Computed properties of Pt6Si3Ge (C2/m)

Pt6Si3Ge was derived from Pt3Ge2 (Cmcm) by replacing 75% of the Ge by Si in an ordered pattern.

PBEsol: plane-wave DFT (GPAW), gave the structure
MACE-MPA-0: machine-learned potential, relaxed for itself

Computing times, on virtual CPUs of a shared server
Method | k-points | One run
PBEsol (GPAW) | 9×9×4 | 2.8 min on 8 CPUs
r2SCAN (VASP) | 9×9×4 | not given
MACE-MPA-0 | n/a | under 1 s on 1 CPU
One run is the wall time to compute the 10-atom cell from scratch, at fixed geometry with those k-points, plus any analysis of its bands, orbitals and charges, which differs between methods.

The density of states is a broadened average over interpolated bands, and can be 20% or more from the value at the Fermi level itself.

The crystal is monoclinic (C2/m). Its primitive cell in fractional coordinates:
a, b, c = 6.268, 6.268, 7.515 Å; α, β, γ = 89.41°, 90.59°, 149.01°
Si 0.5 0.5 0
Si 0.757 0.243 0.7506
Si 0.243 0.757 0.2494
Ge 0.5 0.5 0.5
Pt 0.9603 0.0397 0.7564
Pt 0.0397 0.9603 0.2436
Pt 0.1612 0.8388 0.94
Pt 0.8388 0.1612 0.06
Pt 0.8369 0.1631 0.4402
Pt 0.1631 0.8369 0.5598

Property | PBEsol | MACE-MPA-0
Formation energy (eV/atom) | −0.626 | −0.613
Volume per atom (Å³) | 15.20 | 15.58
Bulk modulus (GPa) | n/a | 195
Density of states within 0.4 eV of E_F (states/eV per atom) | 0.34 | n/a

It has no band gap in PBEsol, and the states at the Fermi level are mainly Pt d.

At 0 K, MACE-MPA-0 finds it unstable, with imaginary vibration in a supercell of 80 atoms (down to 31i cm⁻¹). Its PBEsol energy of mixing from Pt3Ge2 and Pt3Si2 in the Cmcm structure is −4 meV/atom.